Relaxed structures: Fe2Mo

In Fe2Mo, every Mo atom was replaced by Nb or W. Each began in the structure of Fe2Mo, and the atoms and the lattice relaxed within its symmetry.

Fe2Nb (P63/mmc), held on the lattice of Fe2Mo, spin-polarized, relaxed in PBEsol (VASP):
{"group": "P6_3/mmc", "cell": {"a": 4.612, "c": 7.634}, "sites": [["Fe", "2a", 0, 0, 0], ["Fe", "6h", 0.1706, 0.3412, 0.75], ["Nb", "4f", "1/3", "2/3", 0.0659]]}
